Sn3GeC2 (Imm2)

Sn3GeC2 was derived from Sn3GeSi2 (Imm2; itself made from Si by substitution) by replacing Si by C.

We optimised the atoms and lattice with plane-wave PBE in VASP, keeping the symmetry. For comparison we relaxed it with the machine-learned potential PET-MAD-S 1.6.

Computing times, on virtual CPUs of a shared server
Method | k-points | One run
PBE (VASP) | 8×8×8 | 4.1 min on 1 CPU
PET-MAD-S 1.6 | n/a | under 1 s on 1 CPU
One run is the wall time to compute the 6-atom cell from scratch, at fixed geometry with those k-points, plus any analysis of its bands, orbitals and charges, which differs between methods.

An atom moved by 1.0 Å as the cell relaxed, so its bonds may not be those that it was built with. The cell's proportions changed by 53% as it relaxed. A machine-learned potential finds that this structure, once disturbed, distorts and gains at least 34 meV per atom. The density of states is a broadened average over interpolated bands, and can be 20% or more from the value at the Fermi level itself. The formation energy's elemental references include diamond-cubic C.

The crystal is orthorhombic (Imm2). Its primitive cell in extended XYZ format, in Å:
6
Lattice="0 -3.5457 0 -3.3306 0 0 1.6653 -1.7729 -10.9617" pbc="T T T"
C 0 -3.546 -4.32
C -1.665 -1.773 -6.994
Ge 0 -1.773 -8.094
Sn -1.665 -3.546 -5.649
Sn 0 -1.773 -2.967
Sn 0 -3.546 -10.342

At 0 K, local-orbital PBE in the program CP2K finds it unstable against strain. In PBE it is unstable against its elements.

Method | Formation energy (eV/atom) | Volume per atom (Å³) | Density of states at E_F (states/eV per atom) | Highest phonon at Γ (cm⁻¹)
PBE | 0.661 | 21.57 | 0.30 | n/a
PET-MAD-S 1.6 | 0.680 | 21.52 | n/a | 653

It has no band gap in PBE, and the states at the Fermi level are mainly Sn p and C p.